Relaxed structures: W2NCl8

Biaxial strain was applied to W2NCl8 in the (001) plane. Positive strain is tensile. Indices refer to the conventional cell of the ordered crystal (P-1). The atoms and the rest of the lattice relaxed, so that the only stress is the imposed one.

W2NCl8 (P-1), relaxed in rev-vdW-DF2 (VASP):
{"group": "P-1", "cell": {"a": 6.223, "b": 6.286, "c": 6.967, "alpha": 90.38, "beta": 98.37, "gamma": 97.75}, "sites": [["Cl", "2i", 0.1092, 0.3113, 0.4082], ["Cl", "2i", 0.221, 0.1108, 0.8711], ["Cl", "2i", 0.279, 0.8071, 0.3127], ["Cl", "2i", 0.3851, 0.6135, 0.776], ["N", "1c", 0, 0.5, 0], ["W", "2i", 0.0557, 0.3992, 0.7684]]}

W2NCl8 (P-1), -1% biaxial strain in the (001) plane, relaxed in rev-vdW-DF2 (VASP):
{"group": "P-1", "cell": {"a": 6.16, "b": 6.222, "c": 6.993, "alpha": 89.93, "beta": 81.36, "gamma": 82.25}, "sites": [["Cl", "2i", 0.1102, 0.6913, 0.5891], ["Cl", "2i", 0.2219, 0.8923, 0.1266], ["Cl", "2i", 0.283, 0.1919, 0.6873], ["Cl", "2i", 0.3882, 0.3853, 0.2243], ["N", "1c", 0, 0.5, 0], ["W", "2i", 0.0552, 0.6006, 0.2308]]}

W2NCl8 (P-1), +1% biaxial strain in the (001) plane, relaxed in rev-vdW-DF2 (VASP):
{"group": "P-1", "cell": {"a": 6.284, "b": 6.346, "c": 6.946, "alpha": 90.82, "beta": 98.16, "gamma": 97.76}, "sites": [["Cl", "2i", 0.1083, 0.3138, 0.4057], ["Cl", "2i", 0.22, 0.1138, 0.8688], ["Cl", "2i", 0.2753, 0.8062, 0.313], ["Cl", "2i", 0.3821, 0.6124, 0.7766], ["N", "1c", 0, 0.5, 0], ["W", "2i", 0.0562, 0.3991, 0.7677]]}

W2NCl8 (P-1), +2% biaxial strain in the (001) plane, relaxed in rev-vdW-DF2 (VASP):
{"group": "P-1", "cell": {"a": 6.347, "b": 6.41, "c": 6.927, "alpha": 91.24, "beta": 98.0, "gamma": 97.76}, "sites": [["Cl", "2i", 0.1074, 0.3163, 0.4036], ["Cl", "2i", 0.2191, 0.1171, 0.8665], ["Cl", "2i", 0.2716, 0.805, 0.3135], ["Cl", "2i", 0.379, 0.6116, 0.7773], ["N", "1c", 0, 0.5, 0], ["W", "2i", 0.0565, 0.3993, 0.767]]}

W2NCl8 (P-1), +2% biaxial strain in the (001) plane, other dimensions held, relaxed in rev-vdW-DF2 (VASP):
{"group": "P-1", "cell": {"a": 6.347, "b": 6.411, "c": 6.969, "alpha": 90.39, "beta": 98.53, "gamma": 97.75}, "sites": [["Cl", "2i", 0.1075, 0.3154, 0.408], ["Cl", "2i", 0.2184, 0.1179, 0.8708], ["Cl", "2i", 0.273, 0.8021, 0.3115], ["Cl", "2i", 0.3782, 0.6124, 0.7782], ["N", "1c", 0, 0.5, 0], ["W", "2i", 0.0554, 0.401, 0.7689]]}
